Sb4Al2N3As3 (P3m1)

Sb4Al2N3As3 was modelled from In4Al2N3As3 (P3m1; itself made from InN by substitution) by replacing In by Sb.

VASP relaxed the cell in PBEsol, with PBE PAW potentials (N, Al, As, Sb), a 520 eV cutoff, Gaussian smearing of 0.1 eV.

Computing times, on virtual CPUs of a shared server
Method | k-points | One run
PBEsol (VASP) | 9×9×2 | 4.4 min on 1 CPU
LAK (VASP) | 9×9×2 | 18 min on 2 CPUs
One run is the wall time to compute the 12-atom cell from scratch, at fixed geometry with those k-points, plus any analysis of its bands, orbitals and charges, which differs between methods.

An atom moved by 1.4 Å as the cell relaxed, so its bonds may not be those that it was built with. A machine-learned potential finds that this structure, once disturbed, distorts and gains at least 108 meV per atom. The density of states is a broadened average over interpolated bands, and can be 20% or more from the value at the Fermi level itself.

The crystal is trigonal, P3m1 (No. 156), with a = 3.676 Å, c = 21.184 Å. Its sites are N 1a (0, 0, 0.0944), 1b (1/3, 2/3, 0.0029), 1a (0, 0, 0.8851); Al 1b (1/3, 2/3, 0.0981), 1b (1/3, 2/3, 0.5153); As 1b (1/3, 2/3, 0.2239), 1b (1/3, 2/3, 0.6358), 1a (0, 0, 0.4653); Sb 1a (0, 0, 0.9893), 1a (0, 0, 0.2979), 1b (1/3, 2/3, 0.8408), 1a (0, 0, 0.7111).

Formation energy (eV/atom): PBEsol gives 0.150
Volume per atom (Å³): PBEsol gives 20.66
Density of states within 0.4 eV of E_F (states/eV per atom): PBEsol gives 0.38

It has no band gap in PBEsol. The machine-learned potential SevenNet-l3i5 has no result, as it relaxes the crystal to another structure.

In PBEsol it is unstable against its elements.